Relaxed structures: TlCl

One point defect at a time was put into TlCl: Cl vacancy; Tl vacancy; Cu interstitial. The perfect cell has 32 atoms. Its lattice was held, and the atoms relaxed.

A neutral Cl vacancy in TlCl (Fm-3m), 32-atom cell, relaxed in PBEsol (doubtful: the k-mesh, or the interpolation on it, may be too coarse):
31
Lattice="-6.3332 -6.3332 6.3332 -6.3332 6.3332 -6.3332 -6.3332 -6.3332 -6.3332" pbc="T T T"
Cl -12.648 0.01 -9.501
Tl -15.825 -3.175 -6.378
Cl -9.499 0.011 -6.36
Tl -12.669 -6.328 -6.334
Cl -12.663 -3.157 -6.337
Tl -9.492 -3.167 -6.341
Tl -15.832 -6.378 -3.177
Cl -12.673 -6.319 -3.163
Tl -9.498 -6.332 -3.167
Tl -12.624 -3.166 -3.178
Cl -9.499 -3.162 -3.175
Tl -6.372 -3.164 -3.165
Cl -12.677 -0.013 -3.168
Tl -9.499 0.002 -3.177
Cl -6.317 -0.014 -3.165
Tl -3.168 0.031 -3.167
Tl -6.339 3.167 -3.178
Cl -3.175 3.161 -3.175
Cl -12.64 -9.505 0.014
Cl -9.499 -6.361 0.014
Tl -12.665 -6.338 -0.001
Tl -6.331 -6.329 -0.003
Cl -12.683 -3.173 -0.029
Tl -9.504 -3.177 -0.007
Cl -6.326 -3.157 -0.009
Tl -3.172 -3.165 0.031
Tl -12.668 -0.006 -0.003
Cl -9.507 -0.003 -0.003
Cl -3.172 -0.013 -0.01
Tl -6.339 -3.167 3.168
Cl -3.176 -3.161 3.16

A neutral Tl vacancy in TlCl (Fm-3m), 32-atom cell, relaxed in PBEsol:
{"group": "Im-3m", "cell": {"a": 12.666}, "sites": [["Cl", "8c", 0.25, 0.25, 0.25], ["Cl", "12d", 0, 0.25, 0.5], ["Cl", "12e", 0, 0, 0.2558], ["Tl", "6b", 0, 0, 0.5], ["Tl", "24h", 0, 0.2456, 0.2456]]}

A neutral Tl vacancy in TlCl (Fm-3m), 32-atom cell, relaxed in r2SCAN:
{"group": "Im-3m", "cell": {"a": 12.872}, "sites": [["Cl", "8c", 0.25, 0.25, 0.25], ["Cl", "12d", 0, 0.25, 0.5], ["Cl", "12e", 0, 0, 0.256], ["Tl", "6b", 0, 0, 0.5], ["Tl", "24h", 0, 0.2455, 0.2455]]}

A neutral Cu interstitial in TlCl (Fm-3m), 32-atom cell, relaxed in PBEsol:
{"group": "I-43m", "cell": {"a": 12.666}, "sites": [["Cl", "8c", 0.1058, 0.1058, 0.8942], ["Cl", "24g", 0.1102, 0.369, 0.631], ["Cu", "2a", 0, 0, 0], ["Tl", "8c", 0.1435, 0.1435, 0.1435], ["Tl", "24g", 0.1184, 0.1184, 0.6314]]}

A neutral Cu interstitial in TlCl (Fm-3m), 32-atom cell, relaxed in r2SCAN:
{"group": "I-43m", "cell": {"a": 12.872}, "sites": [["Cl", "8c", 0.1051, 0.1051, 0.8949], ["Cl", "24g", 0.1091, 0.3691, 0.6309], ["Cu", "2a", 0, 0, 0], ["Tl", "8c", 0.144, 0.144, 0.144], ["Tl", "24g", 0.1184, 0.1184, 0.6317]]}
